Relaxed structures: Zr2NS

In Zr2NS, every S atom was replaced by Se or Te. Each began in the structure of Zr2NS, and the atoms and the lattice relaxed within its symmetry.

Zr2NSe (P4/mmm), held on the lattice of Zr2NS, relaxed in PBE (Quantum ESPRESSO):
{"group": "P4/mmm", "cell": {"a": 3.489, "c": 4.941}, "sites": [["N", "1d", 0.5, 0.5, 0.5], ["Se", "1a", 0, 0, 0], ["Zr", "1b", 0, 0, 0.5], ["Zr", "1c", 0.5, 0.5, 0]]}
